Relaxed structures: Co3IrAl4

In Co3IrAl4, a fraction x of the Al atoms was replaced by Ga. Every composition used one cell of 8 atoms with 4 of these sites, and the atoms and the lattice relaxed.

Co3IrAl4 (Pmmm), relaxed in r2SCAN:
{"group": "Pmmm", "cell": {"a": 2.894, "b": 4.061, "c": 8.096}, "sites": [["Al", "1f", 0.5, 0.5, 0], ["Al", "1h", 0.5, 0.5, 0.5], ["Al", "2s", 0.5, 0, 0.2396], ["Co", "1a", 0, 0, 0], ["Co", "2r", 0, 0.5, 0.246], ["Ir", "1c", 0, 0, 0.5]]}

Co3IrAl4 (Pmmm), relaxed in PBEsol:
{"group": "Pmmm", "cell": {"a": 2.893, "b": 4.059, "c": 8.085}, "sites": [["Al", "1f", 0.5, 0.5, 0], ["Al", "1h", 0.5, 0.5, 0.5], ["Al", "2s", 0.5, 0, 0.2393], ["Co", "1a", 0, 0, 0], ["Co", "2r", 0, 0.5, 0.2463], ["Ir", "1c", 0, 0, 0.5]]}

Co3IrAl4 (Pmmm), relaxed in HSE06:
{"group": "Pmmm", "cell": {"a": 2.881, "b": 4.048, "c": 8.064}, "sites": [["Al", "1f", 0.5, 0.5, 0], ["Al", "1h", 0.5, 0.5, 0.5], ["Al", "2s", 0.5, 0, 0.2397], ["Co", "1a", 0, 0, 0], ["Co", "2r", 0, 0.5, 0.2454], ["Ir", "1c", 0, 0, 0.5]]}

Co3IrAl3Ga (Pmmm), spin-polarized, relaxed in PBEsol:
{"group": "Pmmm", "cell": {"a": 2.907, "b": 4.057, "c": 8.078}, "sites": [["Al", "1h", 0.5, 0.5, 0.5], ["Al", "2s", 0.5, 0, 0.2403], ["Co", "1a", 0, 0, 0], ["Co", "2r", 0, 0.5, 0.2459], ["Ga", "1f", 0.5, 0.5, 0], ["Ir", "1c", 0, 0, 0.5]]}

Co3IrAl2Ga2 (Pmmm), spin-polarized, relaxed in PBEsol:
{"group": "Pmmm", "cell": {"a": 2.922, "b": 4.073, "c": 8.063}, "sites": [["Al", "2s", 0.5, 0, 0.2387], ["Co", "1a", 0, 0, 0], ["Co", "2r", 0, 0.5, 0.2461], ["Ga", "1f", 0.5, 0.5, 0], ["Ga", "1h", 0.5, 0.5, 0.5], ["Ir", "1c", 0, 0, 0.5]]}

Co3IrAl2Ga2 (Pmmm), spin-polarized, relaxed in HSE06 (doubtful):
{"group": "Pmmm", "cell": {"a": 2.915, "b": 4.168, "c": 8.263}, "sites": [["Al", "2s", 0.5, 0, 0.2394], ["Co", "1a", 0, 0, 0], ["Co", "2r", 0, 0.5, 0.2501], ["Ga", "1f", 0.5, 0.5, 0], ["Ga", "1h", 0.5, 0.5, 0.5], ["Ir", "1c", 0, 0, 0.5]]}

Co3IrAlGa3 (Pmmm), relaxed in PBEsol:
{"group": "Pmmm", "cell": {"a": 2.929, "b": 4.07, "c": 8.103}, "sites": [["Al", "1f", 0.5, 0.5, 0], ["Co", "1a", 0, 0, 0], ["Co", "2r", 0, 0.5, 0.2467], ["Ga", "1h", 0.5, 0.5, 0.5], ["Ga", "2s", 0.5, 0, 0.2353], ["Ir", "1c", 0, 0, 0.5]]}

Co3IrGa4 (Pmmm), spin-polarized, relaxed in PBEsol:
{"group": "Pmmm", "cell": {"a": 2.923, "b": 4.086, "c": 8.126}, "sites": [["Co", "1a", 0, 0, 0], ["Co", "2r", 0, 0.5, 0.2461], ["Ga", "1f", 0.5, 0.5, 0], ["Ga", "1h", 0.5, 0.5, 0.5], ["Ga", "2s", 0.5, 0, 0.2371], ["Ir", "1c", 0, 0, 0.5]]}
